Tetragonal MgHfNi2Bi2 from first principles

The starting structure is a calculated one from the Open Quantum Materials Database.

How was it computed?
PBEsol: plane-wave DFT (our DFT code), gave the structure
PET-OMat-S+D3(BJ): machine-learned potential, relaxed for itself
r2SCAN: meta-GGA DFT (our DFT code), relaxed for itself

Computing times, on virtual CPUs of a shared AMD EPYC server
Method | k-points | One run
PBEsol (our DFT code) | 5×5×5 | 84 s on 1 CPU
r2SCAN (our DFT code) | 5×5×5 | 66 s on 1 CPU
MS1 (VASP) | 5×5×5 | not given
HSE06 (our DFT code) | 3×3×3 | 1.8 min on 2 CPUs
PET-OMat-S+D3(BJ) | n/a | under 1 s on 1 CPU
One run is the wall time to compute the 12-atom cell from scratch, at fixed geometry with those k-points, plus any analysis of its bands, orbitals and charges, which differs between methods. Semilocal runs correct the energies, forces and stresses of HSE06 (our DFT code) for a coarse k-mesh, and a single run's time leaves them out.

The properties listed below are for a state with no moment on Ni. Spin-orbit coupling is left out of the properties listed below, though the crystal holds Bi.

What does the calculation predict?
Band gap (eV): PBEsol gives 0.00, r2SCAN gives 0.19
Formation energy (eV/atom): PBEsol gives −0.354, PET-OMat-S+D3(BJ) gives −0.327, r2SCAN gives −0.360
Volume per atom (Å³): PBEsol gives 19.59, PET-OMat-S+D3(BJ) gives 19.52, r2SCAN gives 19.86
Bulk modulus (GPa): PBEsol gives 98, PET-OMat-S+D3(BJ) gives 97, r2SCAN gives 99
Shear modulus (GPa): PBEsol gives 54, PET-OMat-S+D3(BJ) gives 57, r2SCAN gives 57
Debye temperature from elasticity (K): PBEsol gives 281, PET-OMat-S+D3(BJ) gives 286, r2SCAN gives 288

It has no band gap in PBEsol.

What is known of its stability?
At 0 K, PBEsol finds no imaginary vibration at the zone centre.

Where are the atoms?
The crystal is tetragonal (I-42d). Its primitive cell in POSCAR format:
MgHfNi2Bi2
1.0
-3.0842 3.0842 6.1785
3.0842 -3.0842 6.1785
3.0842 3.0842 -6.1785
Mg Ni Hf Bi
2 4 2 4
Direct
0.75 0.25 0.5
0 0 0
0.6085 0.625 0.4835
0.375 0.8585 0.9835
0.1415 0.125 0.5165
0.875 0.3915 0.0165
0.25 0.75 0.5
0.5 0.5 0
0.995 0.495 0.5
0.505 0.005 0.5
0.755 0.755 0
0.245 0.245 0